Crystal record: LiSbF2Br2 (P4mm)

This crystal was built from CuSbF2Cl2 (P4mm; itself made from PbFCl by substitution) by replacing Cl by Br, then replacing Cu by Li.

Method
The geometry is from PBE+D3(BJ) (VASP, 520 eV cutoff) under symmetry constraints.

Computing times, on virtual CPUs of a shared server
Method | k-points | One run
PBE+D3(BJ) (VASP) | 9×9×4 | 3.4 min on 1 CPU
One run is the wall time to compute the 6-atom cell from scratch, at fixed geometry with those k-points, plus any analysis of its bands, orbitals and charges, which differs between methods.

A machine-learned potential finds that this structure, once disturbed, distorts and gains at least 29 meV per atom. The formation energy's elemental references include the Br2 molecule.

Structure
data_LiSbF2Br2
_symmetry_space_group_name_H-M 'P4mm'
_symmetry_Int_Tables_number 99
_cell_length_a 3.791
_cell_length_b 3.791
_cell_length_c 8.153
_cell_angle_alpha 90
_cell_angle_beta 90
_cell_angle_gamma 90
loop_
_atom_site_label
_atom_site_fract_x
_atom_site_fract_y
_atom_site_fract_z
F1 0 0.5 0.9661
Br1 0.5 0.5 0.6378
Br2 0 0 0.3002
Li1 0.5 0.5 0.2936
Sb1 0 0 0.8363

Li has 5 Br at 2.68 to 2.81 Å; Sb has 4 Br at 3.13 and 4 F at 2.17 Å.

Properties
Band gap (eV): PBE+D3(BJ) gives 1.11
Formation energy (eV/atom): PBE+D3(BJ) gives −1.723
Volume per atom (Å³): PBE+D3(BJ) gives 19.53
Harmonic-mean electron mass (m_e): PBE+D3(BJ) gives 0.295

In PBE+D3(BJ) the gap is indirect; the valence edge is mainly Br p; the conduction edge is mainly Sb p.